Triclinic BeNa2SiTeSe3 from first principles

BeNa2SiTeSe3 was modelled from BeAg2SiTe4 (I-4) by replacing 75% of the Te by Se in an ordered pattern, then replacing Ag by Na.

How was it computed?
The geometry is from PBEsol (GPAW, 550 eV cutoff). Single-point runs followed with the hybrid HSE06 (VASP). Values from the machine-learned potential PET-MAD-S 1.6 follow a separate relaxation.

Computing times, on virtual CPUs of a shared Intel Xeon server
Method | k-points | One run
PBEsol (GPAW) | 5×5×7 | 2.7 min on 4 CPUs
r2SCAN (VASP) | 5×5×7 | not given
HSE06 (VASP) | 3×3×4 | not given
PET-MAD-S 1.6 | n/a | under 1 s on 1 CPU
One run is the wall time to compute the 8-atom cell from scratch, at fixed geometry with those k-points, plus any analysis of its bands, orbitals and charges, which differs between methods. Semilocal runs correct the energies, forces and stresses of HSE06 (VASP) for a coarse k-mesh, and a single run's time leaves them out.

The cell's proportions changed by 37% as it relaxed. Spin-orbit coupling is left out of the properties listed below, though the crystal holds Te. The HSE06 k-mesh is coarse, which can put its gap about 0.05 eV off.

Where are the atoms?
Triclinic, P1 (No. 1), with a = 6.289 Å, b = 6.425 Å, c = 6.506 Å, α = 117.3°, β = 92.1°, γ = 117.7°
Be (0.509, 0.999, 0.487)
Si (0.770, 0.518, 0.268)
Na (0.933, 0.994, 0.970), (0.233, 0.470, 0.740)
Se (0.655, 0.427, 0.563), (0.154, 0.587, 0.225), (0.806, 0.927, 0.369)
Te (0.441, 0.078, 0.877)

What does the calculation predict?
Property | Method and value
Band gap (eV) | PBEsol gives 2.42, HSE06 gives 3.32
Formation energy (eV/atom) | PBEsol gives −0.716, PET-MAD-S 1.6 gives −0.886
Volume per atom (Å³) | PBEsol gives 24.53, PET-MAD-S 1.6 gives 24.96
Bulk modulus (GPa) | PET-MAD-S 1.6 gives 32

In PBEsol the gap is nearly direct; the valence edge is mainly Se p and Te p; the conduction edge is mainly Si s and Se p.

What is known of its stability?
At 0 K, PET-MAD-S 1.6 finds a vibration that is very soft or unstable.